CsTlCl2 (R3m)

The starting structure is a calculated one from the Alexandria database (agm005122800).

Method
PBEsol: plane-wave DFT (our DFT code), gave the structure
PET-OMat-S: machine-learned potential, relaxed for itself
r2SCAN: meta-GGA DFT (our DFT code), relaxed for itself
HLE16: DFT with a GGA for band gaps (VASP), at the PBEsol geometry

Computing times, on virtual CPUs of a shared AMD EPYC server
Method | k-points | One run
PBEsol (our DFT code) | 8×8×8 | 26 s on 1 CPU
HLE16 (VASP) | 8×8×8 | not given
r2SCAN (our DFT code) | 8×8×8 | 26 s on 1 CPU
r2SCAN+SOC (VASP) | 8×8×8 | not given
HSE06 (our DFT code) | 5×5×5 | 33 s on 2 CPUs
DD-r2SCANH (VASP) | 5×5×5 | not given
PET-OMat-S | n/a | under 1 s on 1 CPU
One run is the wall time to compute the 4-atom cell from scratch, at fixed geometry with those k-points, plus any analysis of its bands, orbitals and charges, which differs between methods. One run of DD-r2SCANH (VASP) leaves out the run for its permittivity.

HLE16 is the GGA HCTH with its exchange raised by a quarter and its correlation halved, for band gaps.

Structure
The crystal is trigonal (R3m). Its primitive cell in extended XYZ format, in Å:
4
Lattice="4.5728 0 0 -2.2864 -3.9601 0 0 2.6401 -7.9111" pbc="T T T"
Cl 2.286 1.32 -5.796
Cl 2.286 -1.32 -2.162
Cs 0 0 -0.004
Tl 0 0 -3.995

Cs has 6 Cl at 3.39 to 3.41 Å; Tl has 6 Cl at 3.20 to 3.21 Å.

Properties
Property | PBEsol | PET-OMat-S | r2SCAN | HLE16
Formation energy (eV/atom) | −1.476 | −1.623 | −1.687 | n/a
Bulk modulus (GPa) | 18 | 15 | 18 | n/a
Long-wavelength refractive index | n/a | n/a | n/a | 1.59
Shear modulus (GPa) | 7 | 6 | 6 | n/a

Stability
At 0 K, PBEsol finds no imaginary vibration at the zone centre.